Relaxed structures: GeO2

The outermost plane of Ge on both faces of a (001) film of GeO2 was replaced by Si, Ti or Hf. The film has 15 atoms in its cell. They relaxed, at the in-plane lattice that an earlier step gave it.

A (001) film of GeO2, about 7 Å thick, relaxed in PBE (VASP):
15
Lattice="4.4862 0 0 0 4.4862 0 0 0 18.8157" pbc="T T F"
O 1.254 0.989 6.313
O 3.232 3.497 6.313
Ge 0 2.243 6.661
Ge 2.243 0 7.836
O 3.584 1.34 7.977
O 0.903 3.146 7.977
O 1.369 0.874 9.408
Ge 0 2.243 9.408
O 3.117 3.612 9.408
O 3.584 1.34 10.838
O 0.903 3.146 10.838
Ge 2.243 0 10.98
Ge 0 2.243 12.155
O 1.254 0.989 12.502
O 3.232 3.497 12.502

A (001) film of GeO2, about 7 Å thick, with Si for the outermost Ge, relaxed in PBE (VASP):
15
Lattice="4.4862 0 0 0 4.4862 0 0 0 19.1888" pbc="T T F"
O 1.145 1.098 6.579
O 3.341 3.388 6.579
Si 0 2.243 6.992
Ge 2.243 0 7.991
O 3.596 1.353 8.146
O 0.89 3.133 8.146
O 1.373 0.87 9.594
Ge 0 2.243 9.594
O 3.113 3.616 9.594
O 3.596 1.353 11.043
O 0.89 3.133 11.043
Ge 2.243 0 11.198
Si 0 2.243 12.197
O 1.145 1.098 12.61
O 3.341 3.388 12.61

A (001) film of GeO2, about 7 Å thick, with Ti for the outermost Ge, relaxed in PBE (VASP):
15
Lattice="4.4862 0 0 0 4.4862 0 0 0 19.1888" pbc="T T F"
O 1.31 0.933 6.65
O 3.177 3.553 6.65
Ti 0 2.243 6.818
Ge 2.243 0 8.008
O 3.597 1.353 8.167
O 0.89 3.133 8.167
O 1.37 0.873 9.594
Ge 0 2.243 9.594
O 3.116 3.613 9.594
O 3.597 1.353 11.021
O 0.89 3.133 11.021
Ge 2.243 0 11.181
Ti 0 2.243 12.371
O 1.31 0.933 12.539
O 3.177 3.553 12.539

A (001) film of GeO2, about 7 Å thick, with Hf for the outermost Ge, relaxed in PBE (VASP):
15
Lattice="4.4862 0 0 0 4.4862 0 0 0 19.1888" pbc="T T F"
O 1.383 0.86 6.605
O 3.103 3.626 6.605
Hf 0 2.243 6.672
Ge 2.243 0 8.033
O 3.596 1.353 8.171
O 0.89 3.133 8.171
O 1.369 0.874 9.594
Ge 0 2.243 9.594
O 3.117 3.612 9.594
O 3.596 1.353 11.018
O 0.89 3.133 11.018
Ge 2.243 0 11.156
Hf 0 2.243 12.517
O 1.383 0.86 12.584
O 3.103 3.626 12.584
